Relaxed structures: PtSn2Nb2S10

Shear strain was applied to PtSn2Nb2S10 between [001] and [010]. The strain is the decrease of the right angle between them, in hundredths of a radian. Indices refer to the conventional cell of the ordered crystal (Cm). Only the atoms relaxed in the strained cells.

PtSn2Nb2S10 (Cm), +1.5% shear strain between [001] and [010], relaxed in PBE+D3(BJ) (VASP) (doubtful: the cells may differ in a second way, such as a distortion that only some of them made, so their differences needn't come from the stated change):
15
Lattice="0.0266 3.5475 0 -8.464 -0.0635 0.0004 3.7062 -1.7459 10.4844" pbc="T T T"
S -1.981 1.755 0.275
S -4.277 -0.035 1.891
Nb -6.042 1.575 2.126
S 0.759 0.032 2.638
S -1.999 1.778 3.749
Pt -3.557 0.015 4.179
S -5.128 1.805 4.514
S 0.687 0.021 5.935
Sn -1.099 1.798 6.158
S -2.945 0.024 6.482
S -5.586 1.715 7.936
Nb 1.226 -0.06 8.505
S -0.501 1.796 8.699
S -2.688 -0.057 10.32
Sn -4.745 -1.804 10.472

PtSn2Nb2S10 (Cm), +3% shear strain between [001] and [010], relaxed in PBE+D3(BJ) (VASP) (doubtful: the cells may differ in a second way, such as a distortion that only some of them made, so their differences needn't come from the stated change):
15
Lattice="0.0532 3.5475 0 -8.464 -0.1269 0.0004 3.6929 -1.718 10.4844" pbc="T T T"
S -1.963 1.765 0.274
S -4.276 -0.087 1.89
Nb -6.033 1.524 2.131
S 0.757 0.057 2.637
S -1.988 1.738 3.75
Pt -3.56 -0.016 4.179
S -5.117 1.782 4.514
S 0.684 -0.016 5.933
Sn -1.087 1.766 6.159
S -2.948 0.002 6.483
S -5.572 1.642 7.935
Nb 1.23 0.043 8.505
S -0.484 1.805 8.697
S -2.686 -0.088 10.322
Sn -4.7 1.704 10.469

PtSn2Nb2S10 (Cm), +4.5% shear strain between [001] and [010], relaxed in PBE+D3(BJ) (VASP) (doubtful: the cells may differ in a second way, such as a distortion that only some of them made, so their differences needn't come from the stated change):
15
Lattice="0.0798 3.5475 0 -8.464 -0.1904 0.0004 3.6796 -1.6901 10.4844" pbc="T T T"
S -1.959 1.773 0.265
S -4.274 -0.14 1.891
Nb -6.021 1.474 2.135
S 0.757 0.082 2.642
S -1.976 1.701 3.749
Pt -3.562 -0.044 4.178
S -5.103 1.763 4.516
S 0.683 -0.044 5.933
Sn -1.077 1.74 6.159
S -2.949 -0.016 6.483
S -5.549 1.574 7.93
Nb 1.242 0.114 8.492
S -0.472 1.814 8.694
S -2.687 -0.12 10.33
Sn -4.691 1.666 10.482
